Relaxed structures: Pb2ZrTiO6

The amount of P in Pb2ZrTiO6 was varied, by putting it in place of one O atom (next to 1 Zr) in cells of 20 and 10 atoms. In each cell the atoms and the lattice relaxed.

P substituting for O (next to 1 Zr) in Pb2ZrTiO6 (P4mm), 8.33% P, spin-polarized, relaxed in PBE (VASP):
{"group": "I4mm", "cell": {"a": 7.971, "c": 9.892}, "sites": [["O", "2a", 0, 0, 0.512], ["O", "4b", 0, 0.5, 0.4745], ["O", "8d", 0, 0.2548, 0.2524], ["O", "8d", 0, 0.2632, 0.7337], ["P", "2a", 0, 0, 0.9982], ["Pb", "8c", 0.2382, 0.2382, 0.0832], ["Ti", "4b", 0, 0.5, 0.2987], ["Zr", "2a", 0, 0, 0.3107], ["Zr", "2a", 0, 0, 0.7359]]}

P substituting for O (next to 1 Zr) in Pb2ZrTiO6 (P4mm), 16.7% P, spin-polarized, relaxed in PBE (VASP):
10
Lattice="0 0 5.5002 5.5534 0 0 0 5.5534 0" pbc="T T T"
O 0 0 0.472
Ti 0 0 2.21
Zr 2.777 2.777 2.442
O 1.334 1.334 2.858
O 4.219 1.334 2.858
O 1.334 4.219 2.858
O 4.219 4.219 2.858
Pb 2.777 0 4.493
Pb 0 2.777 4.493
P 2.777 2.777 5.367
